Magnetic moments of Ba5Fe4CO13 (Pm)

The starting structure is that of Sr5Mn4CO13 (Pm), with Mn replaced by Fe, and Sr replaced by Ba.

Method
VASP relaxed the atoms and the lattice in PBE+U, with PBE PAW potentials (C, O, Fe_pv, Ba_sv_GW), a 520 eV cutoff, Gaussian smearing of 0.05 eV, U = 5.3 eV on Fe d and 3×6×3 k-points along the computed cell's own vectors. r2SCAN was run once at that geometry, with no U, from the same starting spins. The spins are collinear and spin–orbit coupling is left out, so no moment has an orbital part. An atom's moment is the part within a sphere round it, so the atoms' moments needn't add up to the cell's. In a test, such moments on V to Ni lay typically 0.2 to 0.4 μB from measured ordered moments. In a test, a search of spin orders like the one below ended with antiparallel spins for three in four known antiferromagnets, and with parallel ones for seven in eight ferromagnets.

Computing times, on virtual CPUs of a shared server
Method | k-points | Work | Runs | Total CPU time
PBE+U (VASP) | 3×6×3 | 1 cell of 23 atoms, relaxed | 6 | 7.5 h
r2SCAN (VASP) | 3×6×3 | 1 cell of 23 atoms, fixed geometry | 1 | 2 h
A total includes any relaxation, mostly from another method's geometry, and further runs for band edges, spin states, other properties or references, whose cells and meshes can differ.

The PBE+U formation energy is against the pure elements, each relaxed by the same method but with no U on Fe. It includes the fitted corrections of Wang et al. (2021) that the Materials Project uses: −0.687 eV for each O and −2.256 eV for each Fe. In a test on known compounds, such values lay typically 0.05 eV per atom from measured enthalpies, and over 0.18 in one case of ten. It doesn't show whether the crystal is stable against other compounds.

Results
Property | Method and value
Net spin moment of the 23-atom cell | PBE+U gives 0.00 μB, r2SCAN gives 0.00 μB
Formation energy | PBE+U gives −2.424 eV/atom
Volume | PBE+U gives 14.65 Å³ per atom

In PBE+U the state given has antiparallel spins that cancel, and a gap at the computed k-points. Its spins started with sizes of 5 μB on Fe. The crystal was first relaxed from a start with parallel spins, and two other patterns of signs were then tried at that geometry. The lower lay 119 meV per atom of Fe below the first state, so it was relaxed in its turn and is the one given. The first had parallel spins, with a net moment of 20.00 μB for this cell. An order that wasn't tried may lie lower. The relaxation kept the symmetry of the atoms and their starting spins. Any distortions of under 0.02 Å were then averaged out.

Structure
The crystal is monoclinic, Pm (No. 6), with a = 9.220 Å, b = 3.961 Å, c = 9.226 Å, β = 90.2°. These and the sites are of the conventional cell, and the computed one has 23 atoms.

Element | Site | Position | Spin moment in PBE+U (μB) | Spin moment in r2SCAN (μB)
C | 1b | 0.5250, 1/2, 0.5045 | 0.00 | 0.00
O | 1b | 0.2010, 1/2, 0.1110 | −0.07 | −0.10
O | 1b | 0.7993, 1/2, 0.8956 | −0.07 | −0.09
O | 1b | 0.8922, 1/2, 0.2048 | 0.07 | 0.10
O | 1b | 0.1067, 1/2, 0.8032 | 0.06 | 0.08
O | 1a | 0.1244, 0, 0.3149 | 0.18 | 0.24
O | 1a | 0.8859, 0, 0.6955 | 0.19 | 0.24
O | 1a | 0.6925, 0, 0.1181 | −0.18 | −0.24
O | 1a | 0.3107, 0, 0.8836 | −0.18 | −0.24
O | 1b | 0.9993, 1/2, 0.5014 | 0.18 | 0.23
O | 1b | 0.5001, 1/2, 0.9998 | −0.18 | −0.23
O | 1b | 0.6436, 1/2, 0.5829 | 0.00 | 0.01
O | 1b | 0.5365, 1/2, 0.3637 | 0.00 | 0.00
O | 1b | 0.3996, 1/2, 0.5676 | 0.00 | 0.00
Fe | 1b | 0.0801, 1/2, 0.2947 | 4.20 | 3.96
Fe | 1b | 0.9174, 1/2, 0.7113 | 4.22 | 3.99
Fe | 1b | 0.7087, 1/2, 0.0833 | −4.21 | −3.97
Fe | 1b | 0.2900, 1/2, 0.9221 | −4.20 | −3.97
Ba | 1a | 0.9989, 0, 0.0024 | 0.00 | 0.00
Ba | 1a | 0.4004, 0, 0.1846 | 0.00 | 0.00
Ba | 1a | 0.6034, 0, 0.8147 | 0.00 | 0.00
Ba | 1a | 0.8112, 0, 0.4028 | 0.00 | 0.00
Ba | 1a | 0.1832, 0, 0.6073 | 0.00 | 0.00